Relaxed structures: In3Ga2P5

In In3Ga2P5, a fraction x of the Ga atoms was replaced by Al. Every composition used one cell of 20 atoms with 4 of these sites, and the atoms and the lattice relaxed.

In6AlGa3P10 (C2), relaxed in PBEsol (VASP) (doubtful: it relaxed to a cell whose proportions differ from the given one's by over 8%):
{"group": "C2", "cell": {"a": 5.696, "b": 28.654, "c": 5.697, "beta": 90.03}, "sites": [["Al", "2b", 0, 0.2957, 0.5], ["Ga", "2a", 0, 0.2045, 0], ["Ga", "2a", 0, 0.7954, 0], ["Ga", "2b", 0, 0.7045, 0.5], ["In", "2a", 0, 0.394, 0], ["In", "2a", 0, 0.6061, 0], ["In", "2a", 0, 0, 0], ["In", "2b", 0, 0.106, 0.5], ["In", "2b", 0, 0.5001, 0.5], ["In", "2b", 0, 0.894, 0.5], ["P", "4c", 0.2495, 0.8404, 0.7505], ["P", "4c", 0.2496, 0.7501, 0.2496], ["P", "4c", 0.2497, 0.1594, 0.2503], ["P", "4c", 0.2498, 0.4469, 0.7498], ["P", "4c", 0.2499, 0.553, 0.2497]]}

In6AlGa3P10 (C2), relaxed in r2SCAN (VASP):
{"group": "C2", "cell": {"a": 5.718, "b": 28.793, "c": 5.717, "beta": 90.03}, "sites": [["Al", "2b", 0, 0.2957, 0.5], ["Ga", "2a", 0, 0.2046, 0], ["Ga", "2a", 0, 0.7953, 0], ["Ga", "2b", 0, 0.7046, 0.5], ["In", "2a", 0, 0.3939, 0], ["In", "2a", 0, 0.6061, 0], ["In", "2a", 0, 0, 0], ["In", "2b", 0, 0.1061, 0.5], ["In", "2b", 0, 0.5, 0.5], ["In", "2b", 0, 0.8939, 0.5], ["P", "4c", 0.2498, 0.2502, 0.7498], ["P", "4c", 0.2499, 0.1595, 0.2501], ["P", "4c", 0.2499, 0.4469, 0.7499], ["P", "4c", 0.25, 0.3403, 0.25], ["P", "4c", 0.25, 0.553, 0.25]]}

In3AlGaP5 (C2221), relaxed in PBEsol (VASP) (doubtful: it relaxed to a cell whose proportions differ from the given one's by over 8%):
{"group": "C222_1", "cell": {"a": 5.698, "b": 28.617, "c": 5.7}, "sites": [["Al", "4b", 0, 0.0456, 0.75], ["Ga", "4b", 0, 0.4545, 0.75], ["In", "4b", 0, 0.1441, 0.25], ["In", "4b", 0, 0.2501, 0.75], ["In", "4b", 0, 0.3561, 0.25], ["P", "4a", 0.2492, 0.5, 0.5], ["P", "8c", 0.2499, 0.197, 0.9995], ["P", "8c", 0.2499, 0.4095, 0.9992]]}

In3AlGaP5 (C2221), relaxed in r2SCAN (VASP):
{"group": "C222_1", "cell": {"a": 5.713, "b": 28.747, "c": 5.714}, "sites": [["Al", "4b", 0, 0.0456, 0.75], ["Ga", "4b", 0, 0.4547, 0.75], ["In", "4b", 0, 0.1439, 0.25], ["In", "4b", 0, 0.25, 0.75], ["In", "4b", 0, 0.3562, 0.25], ["P", "4a", 0.2496, 0, 0], ["P", "8c", 0.2497, 0.0903, 0.4999], ["P", "8c", 0.25, 0.1969, 0.9998]]}

In6Al3GaP10 (C2), relaxed in PBEsol (VASP) (doubtful: it relaxed to a cell whose proportions differ from the given one's by over 8%):
{"group": "C2", "cell": {"a": 5.705, "b": 28.592, "c": 5.705, "beta": 90.03}, "sites": [["Al", "2a", 0, 0.2045, 0], ["Al", "2a", 0, 0.7956, 0], ["Al", "2b", 0, 0.2956, 0.5], ["Ga", "2b", 0, 0.7045, 0.5], ["In", "2a", 0, 0.3941, 0], ["In", "2a", 0, 0.606, 0], ["In", "2a", 0, 0, 0], ["In", "2b", 0, 0.106, 0.5], ["In", "2b", 0, 0.5001, 0.5], ["In", "2b", 0, 0.8939, 0.5], ["P", "4c", 0.2496, 0.7501, 0.2504], ["P", "4c", 0.2497, 0.3404, 0.2496], ["P", "4c", 0.2497, 0.6595, 0.7496], ["P", "4c", 0.2498, 0.053, 0.7502], ["P", "4c", 0.2499, 0.9469, 0.2503]]}

In6Al3GaP10 (C2), relaxed in r2SCAN (VASP):
{"group": "C2", "cell": {"a": 5.718, "b": 28.72, "c": 5.717, "beta": 90.03}, "sites": [["Al", "2a", 0, 0.2046, 0], ["Al", "2a", 0, 0.7955, 0], ["Al", "2b", 0, 0.2955, 0.5], ["Ga", "2b", 0, 0.7047, 0.5], ["In", "2a", 0, 0.3939, 0], ["In", "2a", 0, 0.6062, 0], ["In", "2a", 0, 0, 0], ["In", "2b", 0, 0.1061, 0.5], ["In", "2b", 0, 0.5, 0.5], ["In", "2b", 0, 0.8938, 0.5], ["P", "4c", 0.2498, 0.2502, 0.7502], ["P", "4c", 0.2498, 0.3401, 0.2498], ["P", "4c", 0.2498, 0.1597, 0.2499], ["P", "4c", 0.2499, 0.0531, 0.7501], ["P", "4c", 0.25, 0.9468, 0.2501]]}

In3Al2P5 (I-4m2), relaxed in HSE06 (VASP):
{"group": "I-4m2", "cell": {"a": 4.042, "c": 28.68}, "sites": [["Al", "4e", 0, 0, 0.2045], ["In", "2a", 0, 0, 0], ["In", "4e", 0, 0, 0.3939], ["P", "2d", 0, 0.5, 0.75], ["P", "4f", 0, 0.5, 0.1597], ["P", "4f", 0, 0.5, 0.5531]]}
